Relaxed structures: HfSiO4

One point defect at a time was put into HfSiO4: O vacancy; Si vacancy; Hf vacancy. The perfect cell has 24 atoms. Its lattice was held, and the atoms relaxed.

A neutral O vacancy in HfSiO4 (F-43m), 24-atom cell, relaxed in PBEsol (VASP):
{"group": "R3m", "cell": {"a": 11.597, "c": 14.203}, "sites": [["Hf", "3a", 0, 0, 0.2623], ["Hf", "9b", 0.0043, 0.5022, 0.2493], ["O", "9b", 0.0764, 0.1528, 0.5267], ["O", "9b", 0.1685, 0.337, 0.7202], ["O", "9b", 0.179, 0.0895, 0.2144], ["O", "18c", 0.0137, 0.2587, 0.8726], ["Si", "3a", 0, 0, 0.4784], ["Si", "9b", 0.1677, 0.3355, 0.8355]]}
